Relaxed structures: Mn3Ni3Sn2

Biaxial strain was applied to Mn3Ni3Sn2 in the (001) plane. Positive strain is tensile. Indices refer to the conventional cell of the ordered crystal (Amm2). On the hexagonal axes of the simpler crystal in which Mn and Ni aren't told apart, (001) is of the type {10-10}. The atoms and the rest of the lattice relaxed, so that the only stress is the imposed one.

Mn3Ni3Sn2 (Amm2), -2.4% biaxial strain in the (001) plane, spin-polarized, relaxed in PBEsol (VASP):
{"group": "Amm2", "cell": {"a": 4.1, "b": 5.209, "c": 9.572}, "sites": [["Mn", "2a", 0, 0, 0.8522], ["Mn", "4e", 0.5, 0.2303, 0.9246], ["Ni", "2b", 0.5, 0, 0.1581], ["Ni", "4d", 0, 0.2447, 0.0744], ["Sn", "2a", 0, 0, 0.3219], ["Sn", "2b", 0.5, 0, 0.6697]]}

Mn3Ni3Sn2 (Amm2), -1.2% biaxial strain in the (001) plane, spin-polarized, relaxed in PBEsol (VASP):
{"group": "Amm2", "cell": {"a": 4.151, "b": 5.273, "c": 9.45}, "sites": [["Mn", "2a", 0, 0, 0.8509], ["Mn", "4e", 0.5, 0.2278, 0.9231], ["Ni", "2b", 0.5, 0, 0.16], ["Ni", "4d", 0, 0.2435, 0.0756], ["Sn", "2a", 0, 0, 0.3246], ["Sn", "2b", 0.5, 0, 0.667]]}

Mn3Ni3Sn2 (Amm2), +1.2% biaxial strain in the (001) plane, spin-polarized, relaxed in PBEsol (VASP):
{"group": "Amm2", "cell": {"a": 4.251, "b": 5.401, "c": 9.232}, "sites": [["Mn", "2a", 0, 0, 0.8498], ["Mn", "4e", 0.5, 0.2242, 0.9204], ["Ni", "2b", 0.5, 0, 0.1621], ["Ni", "4d", 0, 0.2413, 0.0781], ["Sn", "2a", 0, 0, 0.3286], ["Sn", "2b", 0.5, 0, 0.6623]]}

Mn3Ni3Sn2 (Amm2), +2.4% biaxial strain in the (001) plane, spin-polarized, relaxed in PBEsol (VASP):
{"group": "Amm2", "cell": {"a": 4.302, "b": 5.465, "c": 9.126}, "sites": [["Mn", "2a", 0, 0, 0.8496], ["Mn", "4e", 0.5, 0.223, 0.9189], ["Ni", "2b", 0.5, 0, 0.1624], ["Ni", "4d", 0, 0.2403, 0.0798], ["Sn", "2a", 0, 0, 0.3309], ["Sn", "2b", 0.5, 0, 0.6598]]}

Mn3Ni3Sn2 (Amm2), +2.4% biaxial strain in the (001) plane, other dimensions held, spin-polarized, relaxed in PBEsol (VASP):
{"group": "Amm2", "cell": {"a": 4.302, "b": 5.465, "c": 9.335}, "sites": [["Mn", "2a", 0, 0, 0.8502], ["Mn", "4e", 0.5, 0.2235, 0.9207], ["Ni", "2b", 0.5, 0, 0.1618], ["Ni", "4d", 0, 0.2404, 0.0778], ["Sn", "2a", 0, 0, 0.3285], ["Sn", "2b", 0.5, 0, 0.6625]]}
